Relaxed structures from a DFT study of interstitial C in As2Te3 (C2/m)

They can include metastable forms and reference structures, such as a clean host or a free molecule. Learned potentials proposed many of the starting structures, and made any amorphous part.

A periodic cell (As20CTe30, charge +2), relaxed in r2SCAN+rVV10:
51
Lattice="-0.8559 0 9.9521 7.3066 -10.0542 0.0239 7.3066 10.0542 0.0239" pbc="T T T"
Te 5.454 -2.042 0.188
Te 5.407 -6.084 0.347
Te 5.323 1.984 0.349
Te 12.71 -0.004 0.405
Te 5.435 6.076 0.416
As 2.946 -2.149 1.25
As 10.16 0.031 1.429
As 2.821 2.052 1.391
As 10.185 3.941 1.413
As 10.169 -3.907 1.48
Te 7.523 -3.911 2.705
Te 7.505 0.02 2.72
Te 7.532 4.046 2.787
Te 7.441 -7.892 3.038
Te 7.866 8.121 2.978
Te 3.811 -0.125 3.225
Te 3.846 -4.069 3.276
Te 3.694 4.071 3.345
Te 10.974 -1.99 3.413
Te 10.956 1.99 3.446
C 1.925 -0.594 3.877
As 8.486 -1.94 4.249
As 8.459 2.013 4.246
As 8.544 -5.826 4.284
As 8.763 5.888 4.321
As 0.896 0.538 5.023
As 5.139 1.962 5.563
As 5.16 -6.054 5.72
As 5.152 -2.019 5.676
As 5.251 6.024 5.746
As 12.579 -0.01 5.857
Te 2.61 2.038 6.491
Te 2.679 -2.075 6.563
Te 9.992 3.97 6.634
Te 10.098 -4.025 6.659
Te 10.093 -0.033 6.659
Te 6.171 0.026 7.096
Te 6.183 3.924 7.131
Te 6.206 -4.023 7.157
Te 6.178 -7.956 7.303
Te 6.287 8.009 7.284
As 3.585 -4.098 8.511
As 10.901 -1.957 8.604
As 3.535 -0.048 8.562
As 10.851 1.964 8.624
As 3.603 4.184 8.695
Te 8.371 -1.972 9.636
Te 1.029 -0.022 9.61
Te 8.374 5.948 9.609
Te 8.336 -5.977 9.668
Te 8.322 1.986 9.655

A periodic cell (As20CTe30, charge +4), relaxed in r2SCAN+rVV10:
51
Lattice="-0.8559 0 9.9521 7.3066 -10.0542 0.0239 7.3066 10.0542 0.0239" pbc="T T T"
Te 5.21 -2.037 0.306
Te 5.384 6.073 0.368
Te 5.323 -6.083 0.503
Te 12.676 0.024 0.484
Te 5.614 2.064 0.491
As 10.14 -3.854 1.387
As 3.004 1.861 1.388
As 2.755 -2.186 1.5
As 10.06 3.877 1.479
As 10.135 0.03 1.569
Te 7.504 -8.043 2.66
Te 7.324 3.928 2.695
Te 7.333 8.033 2.668
Te 7.492 -4.096 2.847
Te 7.41 -0.089 2.769
Te 3.565 -0.113 3.37
Te 3.423 -4.002 3.487
Te 10.934 -2.016 3.504
Te 10.81 2.034 3.501
Te 3.762 3.974 3.465
As 1.073 -0.026 4.16
As 8.211 6.033 4.205
As 8.485 -6.146 4.269
As 8.443 -2.055 4.304
As 8.304 1.961 4.27
As 4.949 2.486 5.288
As 5.226 6.242 5.738
As 5.385 -6.078 5.862
As 5.339 -2.269 5.878
As 12.689 0.045 5.853
Te 2.678 1.996 6.587
Te 10.15 3.979 6.619
Te 10.039 -3.964 6.682
Te 10.189 0.028 6.663
Te 2.879 -1.985 6.815
Te 6.227 4.112 6.963
Te 6.443 -0.175 7.066
Te 6.316 -8.051 7.396
Te 6.282 8.098 7.351
Te 6.332 -4.162 7.457
As 4.3 0.679 8.239
As 3.524 4.303 8.519
As 3.495 -4.294 8.641
As 10.923 -1.873 8.662
C 3.263 -0.912 8.723
As 10.908 1.95 8.655
Te 1.352 -0.083 9.446
Te 8.267 5.878 9.613
Te 8.416 -5.983 9.703
Te 8.337 -1.957 9.693
Te 8.353 1.923 9.675

A periodic cell (As20CTe30), relaxed in r2SCAN+rVV10:
51
Lattice="-0.8559 0 9.9521 7.3066 -10.0542 0.0239 7.3066 10.0542 0.0239" pbc="T T T"
Te 12.733 0.018 0.337
Te 5.419 6.018 0.324
Te 5.283 -5.971 0.403
Te 5.264 1.955 0.419
Te 5.195 -2.003 0.465
As 10.147 -4.159 1.272
As 10.159 0.136 1.258
As 2.751 -2.01 1.442
As 2.709 2.056 1.393
As 10.035 3.967 1.406
Te 7.329 -7.966 2.746
Te 7.353 3.957 2.741
Te 7.552 -3.865 2.94
Te 7.562 -0.143 2.931
Te 11.111 -2.01 3.066
Te 7.203 8.037 3.093
Te 3.482 -4.028 3.358
Te 3.462 0.021 3.361
Te 10.913 2.022 3.371
Te 3.597 4.012 3.35
As 8.424 -5.981 4.227
As 8.435 1.967 4.225
As 1.041 0.216 4.33
As 8.377 5.814 4.363
As 8.863 -1.998 4.533
C 12.724 -2.019 4.458
As 12.876 -0.312 5.611
As 5.564 6.325 5.585
As 5.272 -2.003 5.786
As 5.473 -5.969 5.87
As 5.488 1.963 5.88
Te 10.362 -3.982 6.378
Te 10.37 -0.035 6.378
Te 2.759 -2.002 6.533
Te 2.942 2.017 6.533
Te 10.234 4.026 6.557
Te 6.408 -7.891 7.444
Te 6.279 -3.914 7.356
Te 6.284 -0.098 7.361
Te 6.481 8.027 7.418
Te 6.415 3.878 7.463
As 10.898 -2.018 8.406
As 3.426 -4.039 8.526
As 3.425 0.023 8.531
As 11.097 2.093 8.634
As 3.773 3.936 8.618
Te 8.285 -6.015 9.522
Te 8.425 -2.01 9.5
Te 8.292 1.995 9.524
Te 0.927 0.048 9.575
Te 8.24 5.987 9.606

A periodic cell (As20CTe30, charge +1, atomic moments summing to 0.6 μB), relaxed in r2SCAN+rVV10:
51
Lattice="-0.8559 0 9.9521 7.3066 -10.0542 0.0239 7.3066 10.0542 0.0239" pbc="T T T"
Te 5.466 -2.023 0.227
Te 5.44 -6.062 0.371
Te 12.715 -0.018 0.388
Te 5.332 1.982 0.367
Te 5.418 6.067 0.379
As 2.976 -2.152 1.306
As 10.186 0.046 1.419
As 2.836 2.034 1.431
As 10.218 3.957 1.407
As 10.177 -3.914 1.456
Te 7.526 -3.895 2.727
Te 7.504 0.008 2.714
Te 7.498 4.027 2.729
Te 7.819 8.117 2.917
Te 7.396 -7.819 2.97
Te 3.751 -4.098 3.346
Te 3.776 -0.144 3.268
Te 10.996 -1.982 3.398
Te 10.938 1.98 3.443
Te 3.682 4.057 3.357
C 1.857 -0.625 3.892
As 8.439 2.008 4.218
As 8.517 -5.819 4.29
As 8.521 -1.931 4.255
As 8.612 5.882 4.271
As 0.83 0.555 4.945
As 5.115 1.945 5.574
As 5.199 -1.995 5.681
As 5.242 6.025 5.721
As 5.236 -6.05 5.774
As 12.588 0.003 5.874
Te 2.569 1.988 6.487
Te 10.087 -4.015 6.637
Te 2.749 -2.089 6.599
Te 10.062 3.986 6.642
Te 10.093 -0.011 6.67
Te 6.189 0.062 7.108
Te 6.185 3.916 7.094
Te 6.243 -4.012 7.187
Te 6.288 7.986 7.268
Te 6.231 -7.992 7.364
As 3.603 -4.04 8.502
As 10.889 -1.949 8.575
As 3.529 -0.069 8.571
As 10.889 2.011 8.617
As 3.594 4.142 8.683
Te 8.373 -1.976 9.614
Te 8.342 1.999 9.644
Te 8.396 5.95 9.6
Te 8.359 -5.983 9.689
Te 1.042 -0.064 9.652

A periodic cell (As20CTe30, charge +3, atomic moments summing to 0.6 μB), relaxed in r2SCAN+rVV10:
51
Lattice="-0.8559 0 9.9521 7.3066 -10.0542 0.0239 7.3066 10.0542 0.0239" pbc="T T T"
Te 5.354 -2.084 0.372
Te 5.605 2.041 0.414
Te 5.225 6.079 0.397
Te 5.377 -6.144 0.527
Te 12.647 -0.002 0.52
As 9.851 -3.827 1.391
As 3.077 1.73 1.38
As 2.831 -2.254 1.471
As 10.115 3.902 1.493
As 10.109 0.079 1.586
Te 7.261 -3.875 2.636
Te 7.404 8.004 2.649
Te 7.353 4.005 2.693
Te 7.534 -8.178 2.767
Te 7.36 0.055 2.765
Te 3.668 -0.112 3.351
Te 3.779 4.02 3.42
Te 3.492 -3.984 3.517
Te 10.778 -2.004 3.477
Te 10.801 2.041 3.519
As 8.248 -2.013 4.21
As 1.164 -0.121 4.202
As 8.252 6.043 4.226
As 8.57 -6.29 4.346
As 8.271 2.042 4.29
As 4.739 2.431 5.262
As 5.212 6.219 5.761
As 5.506 -6.09 5.9
As 12.759 -0.03 5.886
As 5.507 -2.229 5.974
Te 2.273 2.18 6.325
Te 10.232 0.01 6.605
Te 10.277 3.999 6.622
Te 10.005 -3.895 6.674
Te 3.002 -1.983 6.848
Te 6.109 4.043 6.913
Te 6.571 -0.164 7.192
Te 6.371 -8.118 7.437
Te 6.298 8.037 7.417
Te 6.45 -4.204 7.538
As 4.272 0.722 8.128
As 3.393 4.35 8.545
As 10.895 1.911 8.639
As 3.644 -4.305 8.697
As 10.864 -1.907 8.685
C 3.399 -0.915 8.748
Te 1.451 -0.13 9.42
Te 8.253 -1.904 9.635
Te 8.38 5.903 9.599
Te 8.292 -5.999 9.718
Te 8.355 1.996 9.651

A periodic cell (As20CTe30, charge +4), relaxed in r2SCAN+rVV10:
51
Lattice="-0.8559 0 9.9521 7.3066 -10.0542 0.0239 7.3066 10.0542 0.0239" pbc="T T T"
Te 5.507 6.026 0.261
Te 5.37 -5.941 0.433
Te 5.38 -2.05 0.431
Te 12.697 0.04 0.35
Te 5.395 1.922 0.442
As 10.237 -4.077 0.716
As 2.867 1.837 1.419
As 2.812 -2.047 1.456
As 10.221 0.191 1.488
As 10.091 4.154 1.47
Te 7.323 -8.161 2.614
C 9.934 -4.083 2.656
Te 7.419 4.054 2.737
Te 7.39 8.013 2.663
Te 7.775 -4.078 2.936
Te 7.538 0.023 3.047
Te 3.524 -3.989 3.429
Te 10.923 -2.25 3.435
Te 3.52 0.009 3.448
Te 10.994 2.038 3.428
Te 3.39 4.088 3.555
As 0.975 -0.042 4.155
As 8.332 6.061 4.246
As 8.172 -6.312 4.329
As 8.494 2.16 4.305
As 8.706 -1.665 4.734
As 12.569 0.019 5.666
As 5.298 -6.011 5.81
As 5.425 -2.059 5.847
As 5.507 1.951 5.796
As 5.282 5.996 5.759
Te 10.024 0.019 6.546
Te 2.986 1.975 6.506
Te 10.133 -4.085 6.642
Te 2.914 -1.992 6.587
Te 10.11 4.038 6.627
Te 6.248 -8.099 7.204
Te 6.199 8.078 7.217
Te 6.311 3.993 7.333
Te 6.315 -4.069 7.373
Te 6.404 -0.063 7.367
As 10.899 -1.97 8.431
As 3.692 3.819 8.484
As 3.612 -3.974 8.556
As 3.64 -0.134 8.624
As 10.936 2.21 8.745
Te 8.359 -6.201 9.515
Te 8.293 -1.957 9.574
Te 1.079 -0.036 9.589
Te 8.369 2.052 9.719
Te 8.364 6.067 9.656

A periodic cell (As20CTe30, charge +2), relaxed in r2SCAN+rVV10:
51
Lattice="-0.8559 0 9.9521 7.3066 -10.0542 0.0239 7.3066 10.0542 0.0239" pbc="T T T"
Te 5.241 1.94 0.332
Te 5.406 -5.952 0.381
Te 5.406 -2.053 0.426
Te 12.728 0.035 0.358
Te 5.3 6.022 0.59
As 9.727 -4.165 1.056
As 2.672 1.78 1.279
As 2.856 -2.108 1.421
As 10.172 4.099 1.434
As 10.239 0.206 1.48
C 11.202 -3.911 2.342
Te 7.488 3.978 2.722
Te 7.411 7.976 2.667
Te 7.422 -7.989 2.847
Te 7.71 -3.963 2.973
Te 7.622 -0.071 2.955
Te 3.507 0.078 3.346
Te 3.602 -4.033 3.4
Te 11.016 2.018 3.448
Te 3.912 4.176 3.352
Te 11.435 -2.061 3.567
As 1.004 -0.026 4.184
As 8.396 6.008 4.222
As 8.717 -5.969 4.339
As 8.513 2.033 4.295
As 8.882 -1.971 4.513
As 12.52 -0.143 5.633
As 5.407 -5.994 5.803
As 5.4 -2.031 5.797
As 5.509 1.993 5.827
As 5.151 5.956 5.782
Te 2.881 -2.018 6.506
Te 2.957 1.929 6.465
Te 9.947 -4.065 6.624
Te 10.075 -0.042 6.632
Te 10.197 4.013 6.614
Te 6.424 -8.066 7.216
Te 6.204 7.988 7.17
Te 6.343 -4.02 7.342
Te 6.36 -0.073 7.377
Te 6.219 4.015 7.395
As 3.319 3.74 8.421
As 3.608 -4.032 8.504
As 10.84 -1.887 8.605
As 3.659 -0.144 8.621
As 11.047 2.124 8.64
Te 7.979 -6.435 9.214
Te 1.043 -0.166 9.552
Te 8.458 2.022 9.645
Te 8.376 6.016 9.621
Te 8.302 -1.936 9.669

A periodic cell (As20CTe30, charge +2), relaxed in r2SCAN+rVV10:
51
Lattice="-0.8559 0 9.9521 7.3066 -10.0542 0.0239 7.3066 10.0542 0.0239" pbc="T T T"
Te 5.441 -5.959 0.431
Te 5.436 -2.082 0.44
Te 12.688 0.053 0.373
Te 5.35 1.964 0.351
Te 5.284 6.045 0.602
As 9.837 -4.04 0.975
As 2.821 1.783 1.343
As 2.884 -2.104 1.434
As 10.169 0.231 1.391
As 10.199 4.113 1.459
C 11.242 -3.987 2.403
Te 7.459 4.035 2.704
Te 7.442 8.019 2.701
Te 7.508 -7.975 2.851
Te 7.708 -4.006 2.914
Te 7.529 -0.062 2.855
Te 3.603 -4.02 3.439
Te 3.605 0.054 3.406
Te 10.935 1.971 3.45
Te 11.326 -2.098 3.528
Te 3.987 4.154 3.468
As 1.09 -0.006 4.208
As 8.416 2.021 4.245
As 8.391 6.031 4.237
As 8.73 -5.994 4.348
As 8.745 -2.021 4.366
As 12.682 -0.073 5.721
As 5.483 -5.992 5.825
As 5.475 -2.046 5.837
As 5.419 2.048 5.754
As 5.162 6.02 5.79
Te 2.906 1.958 6.549
Te 2.955 -2.011 6.561
Te 10.186 0.032 6.591
Te 10.268 4.023 6.588
Te 9.973 -4.021 6.653
Te 6.449 -8.033 7.301
Te 6.437 -0.026 7.34
Te 6.243 4.037 7.294
Te 6.238 8.025 7.254
Te 6.408 -4.025 7.397
As 3.664 -4.028 8.525
As 10.759 -1.784 8.505
As 3.406 3.786 8.459
As 3.748 -0.141 8.642
As 11.068 2.148 8.655
Te 8.123 -6.339 9.398
Te 8.188 -1.761 9.473
Te 1.128 -0.116 9.581
Te 8.453 2.112 9.615
Te 8.42 6.031 9.634

A periodic cell (As20CTe30, charge +1, atomic moments summing to 0.6 μB), relaxed in r2SCAN+rVV10:
51
Lattice="-0.8559 0 9.9521 7.3066 -10.0542 0.0239 7.3066 10.0542 0.0239" pbc="T T T"
Te 5.484 -6.039 0.331
Te 5.395 5.954 0.324
Te 12.812 -0.035 0.409
Te 5.456 2.059 0.439
Te 5.356 -2.025 0.508
As 10.117 -4.031 1.336
As 2.726 -1.943 1.35
As 10.244 -0.03 1.514
As 2.918 2.016 1.54
As 10.266 3.933 1.482
Te 7.263 8.178 2.523
Te 7.504 -7.962 2.681
Te 7.527 -4.031 2.712
Te 7.565 0.051 2.778
Te 7.645 4.089 2.95
Te 10.972 -2.039 3.416
Te 3.508 -0.038 3.391
Te 11.076 1.997 3.385
Te 3.687 3.998 3.38
Te 4.237 -4.081 3.695
As 0.967 -0.007 4.104
As 8.501 -6.029 4.247
As 8.486 -2.005 4.233
As 8.643 1.973 4.364
As 8.102 6.149 4.552
C 2.624 -4.04 5.163
As 5.416 -5.946 5.688
As 5.464 -2.153 5.672
As 5.248 1.939 5.74
As 12.552 -0.027 5.797
As 5.302 5.998 5.772
Te 2.869 -2.172 6.362
Te 10.19 4.106 6.546
Te 10.115 -4.049 6.642
Te 10.057 0.002 6.647
Te 2.772 1.878 6.629
Te 6.268 -8.11 7.232
Te 6.299 -0.031 7.212
Te 6.275 3.941 7.214
Te 6.445 -4.049 7.283
Te 6.266 8.017 7.257
As 3.516 4.009 8.493
As 10.935 -2.088 8.634
As 10.957 1.961 8.588
As 3.652 -4.021 8.7
As 3.744 0.093 8.758
Te 8.318 -6.059 9.601
Te 1.143 -0.009 9.628
Te 8.405 5.999 9.601
Te 8.359 -1.992 9.658
Te 8.452 2.059 9.729

A periodic cell (As40CTe60, charge +3, atomic moments summing to 0.6 μB), relaxed in r2SCAN+rVV10:
101
Lattice="-14.6132 0 -0.0479 -6.4507 10.0542 -9.9761 -6.4507 -10.0542 -9.9761" pbc="T T T"
Te -14.817 0.005 -19.601
As -17.382 -0.017 -18.525
Te -12.682 -2.047 -17.202
Te -19.965 -0.034 -17.102
Te -12.651 1.978 -17.129
Te -23.772 -0.06 -16.68
Te -16.425 -2.025 -16.622
Te -16.473 1.984 -16.606
As -11.617 -0.037 -15.676
As -11.616 -4.004 -15.646
As -18.865 -2.042 -15.589
As -18.918 1.981 -15.592
As -11.611 3.915 -15.584
As -22.666 2.396 -14.789
As -15.06 -4.065 -14.364
As -15.013 -0.041 -14.356
As -15.062 3.981 -14.341
As -22.25 -2.12 -14.219
Te -10.462 2.188 -13.576
Te -17.503 -4.043 -13.367
Te -10.207 -6.008 -13.302
Te -17.456 -0.016 -13.345
Te -17.512 3.987 -13.348
Te -10.27 6.091 -13.272
Te -10.065 -1.907 -13.073
Te -21.393 4.089 -13.085
Te -14.004 -6.076 -12.866
Te -14.025 6.012 -12.863
Te -21.255 -4.151 -12.78
Te -13.986 -2.052 -12.841
Te -21.078 -0.143 -12.821
Te -13.978 1.982 -12.834
As -8.702 0.79 -11.755
As -9.344 -8.116 -11.385
As -16.599 -6.051 -11.4
As -16.554 -2.028 -11.435
As -16.578 2.003 -11.401
As -9.365 4.258 -11.418
As -16.613 6.008 -11.439
As -9.337 8.102 -11.356
As -9.318 -4.222 -11.288
C -9.635 -0.842 -11.186
Te -19.147 -1.999 -10.362
Te -11.6 -0.146 -10.444
Te -19.171 5.99 -10.374
Te -11.879 -8.082 -10.307
Te -19.159 -6.044 -10.338
Te -11.86 -4.085 -10.284
Te -19.123 2.009 -10.331
Te -11.854 4.029 -10.292
Te -11.884 8.044 -10.295
Te -15.641 -8.081 -9.702
Te -15.658 -4.038 -9.693
Te -8.448 -1.984 -9.703
Te -15.593 -0.019 -9.693
Te -15.621 4.026 -9.689
Te -8.364 6.071 -9.681
Te -15.657 8.025 -9.709
Te -8.355 -6.106 -9.585
Te -8.185 2.116 -9.545
As -18.17 -8.135 -8.657
As -18.278 -3.927 -8.728
As -18.203 8.016 -8.652
As -10.923 -6.136 -8.555
As -18.131 0.058 -8.593
As -10.816 2.027 -8.595
As -18.15 4.058 -8.617
As -10.924 6.072 -8.543
As -10.92 -2.158 -8.436
Te -6.274 -3.9 -7.264
Te -6.177 0.062 -7.159
Te -13.433 1.984 -7.153
Te -13.531 -6.073 -7.134
Te -13.491 -2.039 -7.108
Te -6.177 4.022 -7.127
Te -13.476 6.009 -7.122
Te -17.259 2.023 -6.669
Te -9.936 3.991 -6.68
Te -17.278 -5.979 -6.605
Te -10.013 -4.069 -6.612
Te -17.329 -2.01 -6.643
Te -9.956 -0.044 -6.619
Te -17.316 6.061 -6.65
As -5.21 -1.998 -5.702
As -12.468 -4.066 -5.586
As -12.377 0 -5.584
As -5.095 2.021 -5.614
As -12.366 3.978 -5.619
As -15.997 -3.853 -4.438
As -8.675 -2.041 -4.427
As -15.97 0.021 -4.418
As -8.655 1.978 -4.414
As -15.911 3.986 -4.373
Te -11.105 -2.036 -3.366
Te -11.095 1.998 -3.399
Te -3.796 0.02 -3.326
Te -14.886 -1.953 -2.882
Te -7.587 -0.039 -2.916
Te -14.872 1.981 -2.885
As -10.146 -0.049 -1.474
Te -12.704 -0.001 -0.377

A periodic cell (As40CTe60, charge +2), relaxed in r2SCAN+rVV10:
101
Lattice="-14.6132 0 -0.0479 -6.4507 10.0542 -9.9761 -6.4507 -10.0542 -9.9761" pbc="T T T"
Te -14.78 -0.013 -19.638
As -17.325 -0.039 -18.554
Te -12.598 -2.008 -17.087
Te -19.929 -0.01 -17.114
Te -12.71 2.006 -17.121
Te -23.759 0.144 -16.711
Te -16.393 -2.014 -16.624
Te -16.412 1.982 -16.59
As -18.829 -2.021 -15.583
As -11.58 0.039 -15.607
As -18.866 1.982 -15.594
As -11.619 4.018 -15.631
As -11.496 -3.982 -15.53
As -15.085 -4.03 -14.353
As -22.403 -1.991 -14.417
As -15.119 3.966 -14.423
As -15.084 -0.051 -14.332
As -22.314 2.039 -14.329
Te -17.556 -4.019 -13.393
Te -10.236 -1.963 -13.362
Te -10.184 2.051 -13.362
Te -10.201 -6.023 -13.343
Te -17.529 -0.019 -13.309
Te -17.542 4.009 -13.346
Te -10.216 5.997 -13.321
Te -21.317 -3.991 -12.886
Te -21.307 0.016 -12.884
Te -14.009 1.995 -12.87
Te -13.992 5.996 -12.932
Te -14.006 -6.038 -12.84
Te -14.031 -2.052 -12.784
Te -21.266 4.024 -12.799
As -16.778 -6.213 -11.599
As -9.354 -3.995 -11.434
As -9.32 0.026 -11.381
As -16.582 2.037 -11.414
As -16.571 6.005 -11.444
As -9.31 7.996 -11.385
As -9.255 -7.999 -11.32
As -16.66 -1.977 -11.301
As -9.295 3.998 -11.347
Te -19.419 -6.547 -10.951
Te -11.822 -8.049 -10.316
Te -11.882 -4.03 -10.293
Te -19.272 -1.828 -10.347
Te -11.853 0.011 -10.307
Te -19.126 2.035 -10.282
Te -11.834 4.007 -10.297
Te -19.107 6.038 -10.327
Te -11.841 8.019 -10.308
Te -15.721 -8.079 -9.747
Te -8.347 -6.008 -9.685
Te -8.363 -1.999 -9.68
Te -15.644 0.024 -9.664
Te -15.603 4.03 -9.69
Te -8.332 6.053 -9.657
Te -15.593 8.012 -9.68
Te -8.326 2.005 -9.638
Te -15.836 -4.007 -9.375
As -19.088 -4.114 -8.999
As -18.323 -8.17 -8.835
As -10.915 -6.044 -8.561
As -10.903 -2.007 -8.6
As -18.143 4.084 -8.589
As -10.87 6.023 -8.558
As -18.142 8.03 -8.588
As -18.169 0.149 -8.529
As -10.878 2.022 -8.546
C -17.469 -3.93 -7.882
Te -13.504 -2.015 -7.154
Te -13.481 -6.056 -7.15
Te -13.46 2.019 -7.125
Te -6.132 4.081 -7.099
Te -13.451 6.011 -7.095
Te -6.295 -3.964 -7.001
Te -6.125 0.043 -6.973
Te -17.342 -5.873 -6.83
Te -17.225 2.036 -6.65
Te -9.909 4.021 -6.651
Te -9.993 -4.038 -6.636
Te -17.187 -2.108 -6.616
Te -9.962 -0.005 -6.628
Te -17.21 6.05 -6.625
As -12.433 -0.032 -5.657
As -12.434 -4.026 -5.621
As -5.069 2.103 -5.553
As -12.339 4.036 -5.576
As -4.959 -1.835 -5.322
As -16.013 -0.06 -4.535
As -8.459 1.995 -4.462
As -15.904 -4.061 -4.376
As -8.628 -2.036 -4.446
As -15.91 4.034 -4.415
Te -10.931 1.975 -3.458
Te -11.065 -2.049 -3.408
Te -3.828 -0.008 -3.447
Te -14.875 -2.022 -2.972
Te -14.803 1.907 -3.022
Te -7.509 -0.056 -2.897
As -10.066 -0.108 -1.453
Te -12.677 -0.158 -0.422

A periodic cell (As40CTe60, charge +4), relaxed in r2SCAN+rVV10:
101
Lattice="-14.6132 0 -0.0479 -6.4507 10.0542 -9.9761 -6.4507 -10.0542 -9.9761" pbc="T T T"
Te -14.826 0.017 -19.624
As -17.387 -0.003 -18.556
Te -12.695 -2.011 -17.222
Te -12.672 2.019 -17.216
Te -19.975 -0.021 -17.128
Te -23.779 -0.023 -16.707
Te -16.44 -2.011 -16.642
Te -16.456 2.004 -16.643
As -11.66 -4.015 -15.685
As -11.641 0.005 -15.735
As -11.637 4.002 -15.683
As -18.889 -2.038 -15.616
As -18.905 1.991 -15.618
As -22.571 2.397 -14.8
As -15.085 -4.055 -14.437
As -22.348 -2.138 -14.351
As -15.057 -0.005 -14.415
As -15.059 4 -14.371
Te -10.242 -6.032 -13.358
Te -17.534 -4.043 -13.431
Te -17.493 -0.005 -13.378
Te -10.245 2.063 -13.402
Te -17.525 3.994 -13.391
Te -10.247 6.06 -13.3
Te -10.139 -1.926 -13.14
Te -21.33 4.115 -13.084
Te -21.133 -0.103 -12.962
Te -14.018 -6.066 -12.934
Te -21.298 -4.121 -12.868
Te -14.018 -2.039 -12.909
Te -13.986 1.991 -12.883
Te -14.021 6.019 -12.88
As -8.664 0.731 -11.721
As -16.602 -6.067 -11.499
As -16.557 -2.001 -11.501
As -16.622 6.013 -11.461
As -9.342 -8.099 -11.415
As -9.352 -4.234 -11.377
As -16.565 2.008 -11.437
As -9.325 4.258 -11.413
As -9.332 8.111 -11.379
C -9.692 -0.868 -11.252
Te -11.632 -0.13 -10.51
Te -11.883 -8.079 -10.351
Te -19.147 -6.029 -10.406
Te -19.145 -2.006 -10.383
Te -19.125 1.985 -10.369
Te -19.172 5.993 -10.391
Te -11.886 -4.09 -10.33
Te -11.835 4.039 -10.33
Te -11.878 8.055 -10.33
Te -15.644 -8.067 -9.753
Te -15.632 -4.035 -9.772
Te -8.484 -1.988 -9.792
Te -15.587 -0.015 -9.742
Te -15.636 4.02 -9.714
Te -8.357 6.096 -9.655
Te -15.659 8.024 -9.725
Te -8.374 -6.082 -9.635
Te -8.172 2.132 -9.575
As -18.178 -3.949 -8.799
As -18.17 -8.11 -8.711
As -18.173 4.014 -8.661
As -18.195 8.025 -8.672
As -10.935 -6.129 -8.597
As -18.126 0.019 -8.628
As -10.844 2.041 -8.593
As -10.924 6.094 -8.577
As -10.939 -2.159 -8.487
Te -13.533 -6.07 -7.158
Te -6.156 -0.017 -7.169
Te -13.426 1.984 -7.21
Te -6.197 3.986 -7.17
Te -13.497 6.019 -7.161
Te -6.195 -4.022 -7.143
Te -13.485 -2.042 -7.146
Te -10.005 -4.059 -6.667
Te -17.261 -2.014 -6.682
Te -17.263 2.012 -6.698
Te -9.964 4.004 -6.691
Te -17.249 -5.981 -6.615
Te -9.963 -0.042 -6.645
Te -17.341 6.059 -6.649
As -12.449 -4.067 -5.606
As -5.09 -2.009 -5.649
As -12.392 -0.014 -5.617
As -5.092 1.987 -5.643
As -12.398 4.002 -5.64
As -15.971 -3.859 -4.456
As -8.67 -2.039 -4.451
As -8.659 1.967 -4.475
As -15.949 0.02 -4.445
As -15.939 3.976 -4.437
Te -11.113 -2.039 -3.407
Te -3.792 0.009 -3.371
Te -11.1 1.988 -3.434
Te -14.873 -1.948 -2.902
Te -7.584 -0.033 -2.95
Te -14.875 2 -2.918
As -10.142 -0.039 -1.505
Te -12.701 0.006 -0.407

A periodic cell (As40CTe60), relaxed in r2SCAN+rVV10:
101
Lattice="-14.6132 0 -0.0479 -6.4507 10.0542 -9.9761 -6.4507 -10.0542 -9.9761" pbc="T T T"
Te -14.717 0.009 -19.589
As -17.288 0.02 -18.627
Te -12.572 -2.006 -17.068
Te -19.922 -0.042 -17.137
Te -12.58 2.022 -17.051
Te -16.355 -2.018 -16.577
Te -23.667 0.013 -16.638
Te -16.41 1.996 -16.646
As -11.497 -4.02 -15.559
As -18.828 -2.011 -15.62
As -11.486 0.005 -15.55
As -18.852 1.926 -15.597
As -11.495 4.014 -15.568
As -15.115 -3.998 -14.417
As -15.118 -0.041 -14.421
As -15.076 4.022 -14.434
As -22.347 -2.016 -14.344
As -22.198 2.006 -14.243
Te -9.908 6.093 -13.469
Te -10.221 -2.016 -13.353
Te -17.542 3.997 -13.412
Te -10.109 -6.07 -13.314
Te -17.531 -4.02 -13.343
Te -17.533 -0.015 -13.342
Te -10.108 2.038 -13.315
Te -14.029 -6.071 -12.908
Te -14.006 -2.022 -12.894
Te -14.026 2.026 -12.905
Te -13.959 6.02 -12.927
Te -21.297 -3.958 -12.784
Te -21.3 -0.081 -12.775
Te -21.148 3.826 -12.632
As -16.571 -5.992 -11.397
As -9.379 -4.075 -11.421
As -16.658 -2.016 -11.394
As -9.384 0.045 -11.417
As -16.584 1.969 -11.406
As -16.584 6.037 -11.423
As -9.219 8.037 -11.428
As -9.086 -8.013 -11.34
As -9.089 3.987 -11.338
Te -11.786 -8.085 -10.355
Te -19.171 -6.08 -10.352
Te -11.904 -4.081 -10.376
Te -11.909 0.046 -10.378
Te -19.172 2.041 -10.351
Te -11.793 4.058 -10.356
Te -11.757 8.043 -10.429
Te -19.181 -2.019 -10.319
Te -19.096 6.019 -10.315
Te -15.596 -8.046 -9.688
Te -15.644 -4.049 -9.681
Te -15.64 0.017 -9.68
Te -15.605 4.021 -9.689
Te -15.612 8.047 -9.725
Te -8.365 -5.999 -9.594
Te -8.495 -2.012 -9.566
Te -8.372 1.971 -9.59
Te -8.27 6.019 -9.612
As -18.256 -4.204 -8.658
As -10.966 -2.01 -8.655
As -18.234 0.186 -8.65
As -10.845 6.011 -8.655
As -18.11 -8.047 -8.581
As -10.94 -6.066 -8.57
As -10.944 2.048 -8.571
As -18.119 4.03 -8.582
As -18.133 8.051 -8.57
Te -13.477 6.078 -7.168
Te -6.14 4.011 -7.081
Te -13.499 -6.099 -7.045
Te -6.116 -4.019 -7.026
Te -17.266 -2.017 -6.989
Te -6.113 -0.013 -7.018
Te -13.504 2.07 -7.035
Te -13.824 -2.029 -6.832
Te -17.21 -6.019 -6.668
Te -17.217 1.991 -6.669
Te -9.971 4.029 -6.679
Te -17.226 6.013 -6.665
Te -10.065 -4.022 -6.633
Te -10.06 -0.001 -6.639
C -15.664 -2.027 -5.586
As -5.052 2.023 -5.591
As -12.412 4.112 -5.627
As -12.399 -4.224 -5.4
As -4.863 -2.006 -5.43
As -12.372 0.221 -5.377
As -15.57 -3.727 -4.464
As -15.566 -0.322 -4.478
As -8.631 1.991 -4.468
As -8.598 -2.022 -4.44
As -15.751 4.014 -4.276
Te -3.454 -0.077 -3.503
Te -11.101 2.032 -3.45
Te -11.041 -2.014 -3.405
Te -7.51 -0.001 -2.96
Te -14.699 2.188 -2.67
Te -14.59 -2.019 -2.612
As -10.133 -0.015 -1.446
Te -12.645 0.01 -0.341
